Relaxed structures: Ag2Sn3

In Ag2Sn3, every Sn atom was replaced by Al, In, Pb or Bi. Each began in the structure of Ag2Sn3, and the atoms and the lattice relaxed within its symmetry.

Ag2Pb3 (P-3m1), held on the lattice of Ag2Sn3, relaxed in PBE (VASP):
{"group": "P-3m1", "cell": {"a": 4.666, "c": 6.699}, "sites": [["Ag", "2d", "1/3", "2/3", 0.8221], ["Pb", "1a", 0, 0, 0], ["Pb", "2d", "1/3", "2/3", 0.3528]]}
